Relaxed structures: PtZn3

One point defect at a time was put into PtZn3: Zn-on-Pt antisite; O interstitial; H interstitial. The perfect cell has 32 atoms. Its lattice was held, and the atoms relaxed.

A neutral Zn-on-Pt antisite in PtZn3 (Pm-3m), 32-atom cell, relaxed in r2SCAN:
{"group": "Pm-3m", "cell": {"a": 7.646}, "sites": [["Pt", "1b", 0.5, 0.5, 0.5], ["Pt", "3c", 0, 0.5, 0.5], ["Pt", "3d", 0, 0, 0.5], ["Zn", "1a", 0, 0, 0], ["Zn", "12i", 0, 0.2502, 0.2502], ["Zn", "12j", 0.2498, 0.2498, 0.5]]}

A neutral Zn-on-Pt antisite in PtZn3 (Pm-3m), 32-atom cell, relaxed in PBEsol:
{"group": "Pm-3m", "cell": {"a": 7.612}, "sites": [["Pt", "1b", 0.5, 0.5, 0.5], ["Pt", "3c", 0, 0.5, 0.5], ["Pt", "3d", 0, 0, 0.5], ["Zn", "1a", 0, 0, 0], ["Zn", "12i", 0, 0.2501, 0.2501], ["Zn", "12j", 0.2497, 0.2497, 0.5]]}

A neutral O interstitial in PtZn3 (Pm-3m), 32-atom cell, relaxed in r2SCAN:
{"group": "Pm-3m", "cell": {"a": 7.646}, "sites": [["O", "1a", 0, 0, 0], ["Pt", "8g", 0.2515, 0.2515, 0.2515], ["Zn", "6e", 0, 0, 0.2706], ["Zn", "6f", 0.2515, 0.5, 0.5], ["Zn", "12h", 0, 0.2556, 0.5]]}

A neutral O interstitial in PtZn3 (Pm-3m), 32-atom cell, relaxed in PBEsol:
{"group": "Pm-3m", "cell": {"a": 7.612}, "sites": [["O", "1a", 0, 0, 0], ["Pt", "8g", 0.2514, 0.2514, 0.2514], ["Zn", "6e", 0, 0, 0.2711], ["Zn", "6f", 0.2517, 0.5, 0.5], ["Zn", "12h", 0, 0.2557, 0.5]]}

A neutral H interstitial in PtZn3 (Pm-3m), 32-atom cell, relaxed in r2SCAN:
{"group": "Pm-3m", "cell": {"a": 7.646}, "sites": [["H", "1a", 0, 0, 0], ["Pt", "8g", 0.2498, 0.2498, 0.2498], ["Zn", "6e", 0, 0, 0.2597], ["Zn", "6f", 0.2509, 0.5, 0.5], ["Zn", "12h", 0, 0.2525, 0.5]]}

A neutral H interstitial in PtZn3 (Pm-3m), 32-atom cell, relaxed in PBEsol:
{"group": "Pm-3m", "cell": {"a": 7.612}, "sites": [["H", "1a", 0, 0, 0], ["Pt", "8g", 0.2499, 0.2499, 0.2499], ["Zn", "6e", 0, 0, 0.2594], ["Zn", "6f", 0.2509, 0.5, 0.5], ["Zn", "12h", 0, 0.2524, 0.5]]}
